Relaxed structures: FeCo2Si6

Films of FeCo2Si6 with (10-10) faces were cut to different thicknesses. Each has the bulk's composition, and bare surfaces. Indices refer to the conventional cell of the ordered crystal (P-3m1). On the cubic axes of the simpler crystal in which Fe and Co aren't told apart, (10-10) is of the type {211}. The in-plane lattice was held at the bulk's, and all atoms relaxed.

The (10-10) surface of FeCo2Si6 (P-3m1), 6.5 Å film, relaxed in PBEsol (VASP) (doubtful):
18
Lattice="3.7578 0 0 0 9.2492 0 0 0 18.4241" pbc="T T F"
Co 0 7.715 6.528
Si 0 0.709 6.599
Si 0 5.446 6.729
Si 1.879 2.26 7.5
Fe 1.879 4.516 7.52
Si 1.879 6.954 7.547
Co 0 1.531 8.694
Si 0 8.442 8.654
Si 0 3.842 8.784
Si 1.879 5.407 9.64
Co 1.879 7.718 9.73
Si 1.879 0.807 9.77
Si 0 2.295 10.878
Fe 0 4.734 10.904
Si 0 6.99 10.925
Si 1.879 3.804 11.695
Si 1.879 8.54 11.825
Co 1.879 1.534 11.896

The (10-10) surface of FeCo2Si6 (P-3m1), 9.8 Å film, relaxed in PBEsol (VASP) (doubtful):
27
Lattice="3.7578 0 0 0 9.2492 0 0 0 21.6786" pbc="T T F"
Co 0 7.728 6.516
Si 0 0.724 6.574
Si 0 5.455 6.711
Si 1.879 2.262 7.507
Fe 1.879 4.54 7.501
Si 1.879 6.95 7.545
Co 0 1.502 8.68
Si 0 3.822 8.71
Si 0 8.446 8.651
Si 1.879 5.394 9.678
Co 1.879 7.712 9.716
Si 1.879 0.786 9.791
Fe 0 4.625 10.839
Si 0 6.925 10.824
Si 0 2.324 10.854
Si 1.879 8.464 11.888
Co 1.879 1.537 11.962
Si 1.879 3.855 12
Si 0 0.803 13.028
Si 0 5.427 12.969
Co 0 7.747 12.999
Si 1.879 2.3 14.133
Fe 1.879 4.709 14.177
Si 1.879 6.988 14.171
Si 0 3.794 14.967
Si 0 8.525 15.104
Co 0 1.521 15.163

The (10-10) surface of FeCo2Si6 (P-3m1), 13.0 Å film, relaxed in PBEsol (VASP) (doubtful):
36
Lattice="3.7578 0 0 0 9.2492 0 0 0 24.9331" pbc="T T F"
Co 0 7.76 6.535
Si 0 0.755 6.59
Si 0 5.488 6.719
Si 1.879 2.316 7.504
Fe 1.879 4.587 7.518
Si 1.879 6.981 7.568
Co 0 1.555 8.682
Si 0 3.863 8.718
Si 0 8.492 8.665
Si 1.879 5.424 9.696
Co 1.879 7.76 9.735
Si 1.879 0.822 9.77
Fe 0 4.656 10.843
Si 0 6.937 10.81
Si 0 2.337 10.865
Co 1.879 1.53 11.945
Si 1.879 3.842 11.902
Si 1.879 8.483 11.922
Si 0 0.766 13.011
Si 0 5.407 13.031
Co 0 7.719 12.988
Si 1.879 2.313 14.124
Fe 1.879 4.593 14.09
Si 1.879 6.912 14.069
Co 0 1.489 15.198
Si 0 3.825 15.237
Si 0 8.427 15.163
Si 1.879 5.386 16.215
Si 1.879 0.757 16.268
Co 1.879 7.694 16.251
Si 0 2.268 17.366
Fe 0 4.663 17.415
Si 0 6.934 17.429
Si 1.879 3.761 18.214
Si 1.879 8.494 18.343
Co 1.879 1.49 18.398
